Relaxed structures: CaIrO4

In CaIrO4, one Ir atom in 4 was replaced by Ru, Os or Pt. All runs used one cell of 24 atoms, in which the atoms and the lattice relaxed.

Ru substituting for Ir in CaIrO4 (P21/c), 1 in 4, spin-polarized, relaxed in r2SCAN:
24
Lattice="4.7764 0.0045 5.1029 -0.6049 5.1431 5.1139 -0.6063 -5.1356 5.1061" pbc="T T T"
Ca 0 0 0
O 0.737 -0.657 2.101
Ca -0.303 -2.568 2.553
Ir 2.388 0.002 2.551
Ca -0.302 2.572 2.557
O 1.561 0.944 4.097
O 0.459 -1.893 4.648
O 0.443 3.247 4.642
Ru 2.085 -2.566 5.104
Ca -0.606 0.004 5.11
Ir 2.086 2.574 5.108
O 2.623 -0.944 6.154
O 1.248 -3.509 6.616
O 1.245 1.632 6.646
O 0.157 -0.683 7.189
Ir 1.783 0.006 7.661
O 3.408 0.695 8.133
O 2.321 -1.62 8.677
O 2.317 3.521 8.707
O 0.942 0.957 9.169
O 3.122 -3.235 10.681
O 3.106 1.905 10.675
O 2.004 -0.932 11.226
O 2.828 0.669 13.222

Ru substituting for Ir in CaIrO4 (P21/c), 1 in 4, spin-polarized, relaxed in PBEsol (doubtful):
24
Lattice="4.7551 0.0015 5.0513 -0.5933 5.1387 5.0509 -0.5924 -5.1349 5.047" pbc="T T T"
Ca 0 0 0
O 0.714 -0.668 2.092
Ca -0.296 -2.567 2.524
Ir 2.378 0.001 2.526
Ca -0.297 2.569 2.525
O 1.571 0.921 4.085
O 0.47 -1.885 4.626
O 0.418 3.234 4.605
Ru 2.081 -2.567 5.049
Ca -0.593 0.002 5.049
Ir 2.081 2.57 5.051
O 2.615 -0.941 6.052
O 1.27 -3.504 6.595
O 1.263 1.645 6.599
O 0.141 -0.676 7.111
Ir 1.785 0.003 7.575
O 3.429 0.681 8.039
O 2.307 -1.64 8.55
O 2.299 3.509 8.554
O 0.954 0.947 9.097
O 3.151 -3.229 10.544
O 3.1 1.89 10.523
O 1.998 -0.916 11.064
O 2.855 0.673 13.058

Os substituting for Ir in CaIrO4 (P21/c), 1 in 4, spin-polarized, relaxed in r2SCAN:
24
Lattice="4.7868 -0.0149 5.0887 -0.6444 5.148 5.1163 -0.5984 -5.1298 5.103" pbc="T T T"
Ca 0 0 0
O 0.741 -0.665 2.084
Ir 2.393 -0.007 2.544
Ca -0.299 -2.565 2.552
Ca -0.322 2.574 2.558
O 1.545 0.943 4.086
O 0.511 -1.857 4.645
O 0.414 3.25 4.646
Os 2.094 -2.572 5.096
Ca -0.621 0.009 5.11
Ir 2.071 2.567 5.103
O 2.624 -1.019 6.135
O 1.261 -3.485 6.6
O 1.224 1.643 6.647
O 0.14 -0.685 7.167
Ir 1.772 0.002 7.654
O 3.404 0.688 8.141
O 2.32 -1.64 8.661
O 2.283 3.488 8.708
O 0.92 1.022 9.173
O 3.13 -3.247 10.662
O 3.033 1.861 10.663
O 1.999 -0.94 11.222
O 2.803 0.668 13.224

Os substituting for Ir in CaIrO4 (P21/c), 1 in 4, spin-polarized, relaxed in PBEsol (doubtful):
24
Lattice="4.7727 -0.002 5.0504 -0.6193 5.1405 5.0689 -0.5929 -5.1169 5.048" pbc="T T T"
Ca 0 0 0
O 0.717 -0.66 2.079
Ca -0.296 -2.558 2.524
Ir 2.386 -0.001 2.525
Ca -0.31 2.57 2.534
O 1.563 0.93 4.075
O 0.49 -1.854 4.617
O 0.408 3.243 4.614
Os 2.09 -2.559 5.049
Ca -0.606 0.012 5.058
Ir 2.077 2.569 5.06
O 2.614 -0.981 6.054
O 1.282 -3.463 6.574
O 1.253 1.657 6.611
O 0.129 -0.661 7.116
Ir 1.78 0.011 7.584
O 3.431 0.683 8.052
O 2.307 -1.635 8.556
O 2.279 3.485 8.594
O 0.947 1.003 9.113
O 3.152 -3.221 10.553
O 3.071 1.875 10.551
O 1.997 -0.909 11.092
O 2.843 0.682 13.088

Pt substituting for Ir in CaIrO4 (P21/c), 1 in 4, spin-polarized, relaxed in r2SCAN:
24
Lattice="4.8307 0.0168 5.1008 -0.5682 5.1397 5.0837 -0.6083 -5.1477 5.0874" pbc="T T T"
Ca 0 0 0
O 0.803 -0.696 2.089
Ca -0.304 -2.574 2.544
Ca -0.284 2.57 2.542
Ir 2.415 0.008 2.55
O 1.579 0.935 4.099
O 0.39 -1.933 4.623
O 0.505 3.258 4.624
Pt 2.111 -2.565 5.094
Ca -0.588 -0.004 5.086
Ir 2.131 2.578 5.092
O 2.688 -0.904 6.123
O 1.252 -3.526 6.647
O 1.3 1.629 6.629
O 0.169 -0.679 7.19
Ir 1.827 0.004 7.636
O 3.486 0.687 8.082
O 2.354 -1.62 8.643
O 2.402 3.534 8.625
O 0.966 0.913 9.149
O 3.149 -3.249 10.648
O 3.264 1.941 10.649
O 2.076 -0.926 11.173
O 2.852 0.705 13.183

Pt substituting for Ir in CaIrO4 (P21/c), 1 in 4, spin-polarized, relaxed in PBEsol (doubtful):
24
Lattice="4.8129 0.0131 5.0666 -0.5481 5.1388 5.0289 -0.5779 -5.1436 5.0304" pbc="T T T"
Ca 0 0 0
O 0.763 -0.67 2.081
Ca -0.289 -2.572 2.515
Ir 2.406 0.007 2.533
Ca -0.274 2.569 2.514
O 1.586 0.934 4.085
O 0.363 -1.952 4.605
O 0.504 3.262 4.587
Pt 2.117 -2.565 5.049
Ca -0.563 -0.002 5.03
Ir 2.132 2.576 5.048
O 2.654 -0.873 6.004
O 1.298 -3.502 6.62
O 1.317 1.644 6.601
O 0.19 -0.672 7.125
Ir 1.843 0.004 7.563
O 3.497 0.681 8.001
O 2.37 -1.635 8.525
O 2.389 3.51 8.506
O 1.033 0.881 9.122
O 3.183 -3.254 10.539
O 3.324 1.96 10.521
O 2.1 -0.925 11.041
O 2.924 0.678 13.045
